Relaxed structures: FePtNi2

One point defect at a time was put into FePtNi2: Fe vacancy; Pt vacancy. The perfect cell has 32 atoms. Its lattice was held, and the atoms relaxed.

A neutral Fe vacancy in FePtNi2 (Cmmm), 32-atom cell, spin-polarized, relaxed in PBEsol:
{"group": "Fmmm", "cell": {"a": 10.238, "b": 10.5, "c": 14.298}, "sites": [["Fe", "4a", 0, 0, 0], ["Fe", "8d", 0.25, 0, 0.25], ["Fe", "8f", 0.25, 0.25, 0.25], ["Fe", "8h", 0, 0.2467, 0.5], ["Ni", "32p", 0.1247, 0.1246, 0.1245], ["Ni", "32p", 0.1256, 0.1256, 0.3746], ["Pt", "8c", 0, 0.25, 0.25], ["Pt", "8e", 0.25, 0.25, 0], ["Pt", "8g", 0.2452, 0, 0.5], ["Pt", "8i", 0, 0, 0.2512]]}

A neutral Pt vacancy in FePtNi2 (Cmmm), 32-atom cell, spin-polarized, relaxed in PBEsol:
{"group": "Fmmm", "cell": {"a": 10.238, "b": 10.5, "c": 14.298}, "sites": [["Fe", "8c", 0, 0.25, 0.25], ["Fe", "8e", 0.25, 0.25, 0], ["Fe", "8g", 0.2406, 0, 0], ["Fe", "8i", 0, 0, 0.2496], ["Ni", "32p", 0.1229, 0.121, 0.1235], ["Ni", "32p", 0.126, 0.1267, 0.3762], ["Pt", "4b", 0, 0, 0.5], ["Pt", "8d", 0.25, 0, 0.25], ["Pt", "8f", 0.25, 0.25, 0.25], ["Pt", "8h", 0, 0.2411, 0]]}
